Relaxed structures: ZrTiTa2Si2

Hydrostatic pressure was applied to ZrTiTa2Si2. The atoms and the lattice relaxed at each pressure.

ZrTiTa2Si2 (Amm2), unstable to distortion according to a learned potential, relaxed in LDA (VASP):
{"group": "Amm2", "cell": {"a": 4.44, "b": 3.598, "c": 12.175}, "sites": [["Si", "2a", 0, 0, 0.2452], ["Si", "2b", 0.5, 0, 0.748], ["Ta", "2a", 0, 0, 0.599], ["Ta", "2b", 0.5, 0, 0.4056], ["Ti", "2b", 0.5, 0, 0.0955], ["Zr", "2a", 0, 0, 0.9067]]}

ZrTiTa2Si2 (Amm2), at 3 GPa, relaxed in r2SCAN (VASP):
{"group": "Amm2", "cell": {"a": 4.473, "b": 3.646, "c": 12.2}, "sites": [["Si", "2a", 0, 0, 0.2453], ["Si", "2b", 0.5, 0, 0.7482], ["Ta", "2a", 0, 0, 0.6012], ["Ta", "2b", 0.5, 0, 0.4028], ["Ti", "2b", 0.5, 0, 0.0969], ["Zr", "2a", 0, 0, 0.9056]]}

ZrTiTa2Si2 (Amm2), at 3 GPa, relaxed in LDA (VASP):
{"group": "Amm2", "cell": {"a": 4.398, "b": 3.579, "c": 12.136}, "sites": [["Si", "2a", 0, 0, 0.2454], ["Si", "2b", 0.5, 0, 0.7479], ["Ta", "2a", 0, 0, 0.5987], ["Ta", "2b", 0.5, 0, 0.4057], ["Ti", "2b", 0.5, 0, 0.0956], ["Zr", "2a", 0, 0, 0.9068]]}

ZrTiTa2Si2 (Amm2), at 6 GPa, relaxed in r2SCAN (VASP):
{"group": "Amm2", "cell": {"a": 4.429, "b": 3.629, "c": 12.161}, "sites": [["Si", "2a", 0, 0, 0.2455], ["Si", "2b", 0.5, 0, 0.7481], ["Ta", "2a", 0, 0, 0.6009], ["Ta", "2b", 0.5, 0, 0.4029], ["Ti", "2b", 0.5, 0, 0.0969], ["Zr", "2a", 0, 0, 0.9056]]}

ZrTiTa2Si2 (Amm2), at 6 GPa, relaxed in LDA (VASP):
{"group": "Amm2", "cell": {"a": 4.362, "b": 3.562, "c": 12.095}, "sites": [["Si", "2a", 0, 0, 0.7545], ["Si", "2b", 0.5, 0, 0.2523], ["Ta", "2a", 0, 0, 0.4015], ["Ta", "2b", 0.5, 0, 0.5942], ["Ti", "2b", 0.5, 0, 0.9044], ["Zr", "2a", 0, 0, 0.0931]]}

ZrTiTa2Si2 (Amm2), at 9 GPa, relaxed in r2SCAN (VASP):
{"group": "Amm2", "cell": {"a": 4.39, "b": 3.613, "c": 12.12}, "sites": [["Si", "2a", 0, 0, 0.7544], ["Si", "2b", 0.5, 0, 0.252], ["Ta", "2a", 0, 0, 0.3993], ["Ta", "2b", 0.5, 0, 0.5969], ["Ti", "2b", 0.5, 0, 0.903], ["Zr", "2a", 0, 0, 0.0943]]}

ZrTiTa2Si2 (Amm2), at 9 GPa, relaxed in LDA (VASP):
{"group": "Amm2", "cell": {"a": 4.328, "b": 3.546, "c": 12.055}, "sites": [["Si", "2a", 0, 0, 0.7544], ["Si", "2b", 0.5, 0, 0.2524], ["Ta", "2a", 0, 0, 0.4017], ["Ta", "2b", 0.5, 0, 0.5942], ["Ti", "2b", 0.5, 0, 0.9043], ["Zr", "2a", 0, 0, 0.093]]}

ZrTiTa2Si2 (Amm2), at 12 GPa, relaxed in r2SCAN (VASP):
{"group": "Amm2", "cell": {"a": 4.354, "b": 3.597, "c": 12.084}, "sites": [["Si", "2a", 0, 0, 0.2457], ["Si", "2b", 0.5, 0, 0.7479], ["Ta", "2a", 0, 0, 0.6004], ["Ta", "2b", 0.5, 0, 0.4032], ["Ti", "2b", 0.5, 0, 0.097], ["Zr", "2a", 0, 0, 0.9058]]}

ZrTiTa2Si2 (Amm2), at 12 GPa, relaxed in LDA (VASP):
{"group": "Amm2", "cell": {"a": 4.298, "b": 3.531, "c": 12.012}, "sites": [["Si", "2a", 0, 0, 0.2457], ["Si", "2b", 0.5, 0, 0.7476], ["Ta", "2a", 0, 0, 0.5981], ["Ta", "2b", 0.5, 0, 0.4058], ["Ti", "2b", 0.5, 0, 0.0958], ["Zr", "2a", 0, 0, 0.9071]]}
